Relaxed structures: Ta4W3Mo4

Films of Ta4W3Mo4 with (110) faces were cut to different thicknesses. Each has the bulk's composition, and bare surfaces. Indices refer to the conventional cell of the ordered crystal (C2/m). The in-plane lattice was held at the bulk's, and all atoms relaxed.

The (110) surface of Ta4W3Mo4 (C2/m), 4.4 Å film, relaxed in r2SCAN:
11
Lattice="2.7983 0.0028 0 -0.8759 14.5026 0 0 0 17.0356" pbc="T T F"
Mo 1.095 1.022 6.894
W 0.155 3.446 7.202
Ta 1.843 6.008 7.349
Mo 0.966 8.612 7.725
Ta 0.015 11.301 7.897
W 1.922 13.805 8.518
Ta 1.906 1.805 9.139
Mo 0.954 4.493 9.311
Ta 0.078 7.098 9.686
W 1.766 9.66 9.833
Mo 0.826 12.084 10.141

The (110) surface of Ta4W3Mo4 (C2/m), 4.4 Å film, relaxed in PBEsol:
11
Lattice="2.7721 0 0 -0.8824 14.4473 0 0 0 17.0356" pbc="T T F"
Mo 1.081 1.016 6.907
W 0.147 3.429 7.206
Ta 1.832 5.99 7.353
Mo 0.944 8.576 7.73
Ta -0.01 11.248 7.89
W 1.89 13.75 8.518
Ta 1.899 1.805 9.146
Mo 0.945 4.477 9.305
Ta 0.058 7.063 9.683
W 1.743 9.624 9.83
Mo 0.808 12.037 10.129

The (110) surface of Ta4W3Mo4 (C2/m), 13.3 Å film, relaxed in r2SCAN:
33
Lattice="2.7983 0.0028 0 -0.8759 14.5026 0 0 0 25.9036" pbc="T T F"
Mo 0.982 1.048 6.689
W 0.11 3.518 6.995
Ta 1.844 6.084 7.234
Mo 1.021 8.683 7.756
Ta 0.113 11.274 8.052
W 1.92 13.808 8.516
Ta 1.856 1.866 8.953
Mo 0.94 4.446 9.302
Ta 0.092 7.041 9.677
W 1.884 9.642 10.075
Mo 1.002 12.176 10.488
Mo 0.915 0.222 10.952
W 0.046 2.791 11.375
Ta 1.844 5.379 11.735
Mo 0.997 7.994 12.129
Ta 0.077 10.566 12.521
W 1.921 13.105 12.952
Ta 1.842 1.14 13.382
Mo 0.922 3.712 13.774
Ta 0.075 6.326 14.168
W 1.874 8.915 14.529
Mo 1.004 11.483 14.951
Mo 0.041 14.032 15.416
W 0.035 2.064 15.829
Ta 1.827 4.665 16.227
Mo 0.98 7.26 16.602
Ta 0.064 9.84 16.951
W 1.922 12.402 17.388
Ta 1.806 0.432 17.851
Mo 0.898 3.023 18.148
Ta 0.075 5.621 18.669
W 1.81 8.188 18.908
Mo 0.938 10.657 19.214

The (110) surface of Ta4W3Mo4 (C2/m), 13.3 Å film, relaxed in PBEsol:
33
Lattice="2.7721 0 0 -0.8824 14.4473 0 0 0 25.9036" pbc="T T F"
Mo 0.972 1.036 6.72
W 0.103 3.495 7.021
Ta 1.831 6.05 7.261
Mo 0.991 8.634 7.785
Ta 0.09 11.22 8.084
W 1.885 13.75 8.532
Ta 1.843 1.855 8.976
Mo 0.933 4.426 9.32
Ta 0.079 7.009 9.695
W 1.859 9.599 10.094
Mo 0.975 12.131 10.502
Mo 0.911 0.216 10.96
W 0.039 2.779 11.381
Ta 1.832 5.353 11.742
Mo 0.975 7.962 12.134
Ta 0.061 10.525 12.524
W 1.89 13.053 12.952
Ta 1.829 1.133 13.379
Mo 0.915 3.696 13.77
Ta 0.057 6.305 14.162
W 1.851 8.879 14.522
Mo 0.979 11.442 14.944
Mo 0.032 13.975 15.402
W 0.031 2.059 15.81
Ta 1.811 4.649 16.209
Mo 0.956 7.232 16.584
Ta 0.047 9.803 16.927
W 1.894 12.356 17.371
Ta 1.8 0.439 17.82
Mo 0.899 3.024 18.119
Ta 0.059 5.608 18.643
W 1.787 8.163 18.883
Mo 0.917 10.622 19.184
